Pb3HgTe4 (Pm)

This crystal was modelled from Cd3HgTe4 (Pm; itself made from CdTe by substitution) by replacing Cd by Pb.

Our DFT code relaxed the cell in r2SCAN, with our DFT code's soft PAW datasets, plane waves to 500 eV, Gaussian smearing of 0.1 eV. That geometry also served for G0W0@PBEsol (VASP). A copy was also relaxed with PBEsol (our DFT code).

Computing times, on virtual CPUs of a shared AMD EPYC server
Method | k-points | One run
r2SCAN (our DFT code) | 5×8×5 | 2.6 min on 2 CPUs
PBEsol (our DFT code) | 5×8×5 | 2.5 min on 1 CPU
TM (VASP) | 5×8×5 | not given
r2SCAN+rVV10 (our DFT code) | 5×8×5 | 3.1 min on 2 CPUs
HSE03 (VASP) | 3×4×3 | not given
HSE06 (VASP) | 3×4×3 | not given
G0W0@PBEsol (VASP) | 2×3×2 | not given
One run is the wall time to compute the 8-atom cell from scratch, at fixed geometry with those k-points, plus any analysis of its bands, orbitals and charges, which differs between methods.

The cell's proportions changed by 46% as it relaxed. The G0W0@PBEsol k-mesh misses a band edge, which was reached by a step of 0.29 eV along the r2SCAN bands. Spin-orbit coupling is left out of the properties listed below, though the crystal holds Hg, Pb and Te.

The crystal is monoclinic (Pm). Its primitive cell in POSCAR format:
Pb3HgTe4
1.0
6.6199 0 0.0453
0 4.7521 0
0.0599 0 10.3777
Pb Te Hg
3 4 1
Direct
0.4372 0.5 0.3256
0.9388 0.5 0.6785
0.4338 0 0.8331
0.4362 0 0.1406
0.9031 0.5 0.3208
0.4197 0.5 0.6452
0.9176 0 0.8722
0.0136 0 0.184

Hg has 4 Te at 2.83 to 3.31 Å.

At 0 K, r2SCAN finds a vibration that is very soft or unstable.

Property | Method and value
Band gap (eV) | r2SCAN gives 0.64, G0W0@PBEsol gives 1.01, PBEsol gives 0.32
Formation energy (eV/atom) | r2SCAN gives −0.299, PBEsol gives −0.173
Volume per atom (Å³) | r2SCAN gives 40.81, PBEsol gives 38.78
Harmonic-mean electron mass (m_e) | r2SCAN gives 0.301
Harmonic-mean hole mass (m_e) | r2SCAN gives 0.34
Highest TO phonon at Γ (cm⁻¹) | r2SCAN gives 130, PBEsol gives 127

In r2SCAN the gap is indirect; the valence edge is mainly Te p; the conduction edge is mainly Te p and Hg s. The machine-learned potential SevenNet-l3i5 disagrees on the volume per atom, giving 44.08 Å³.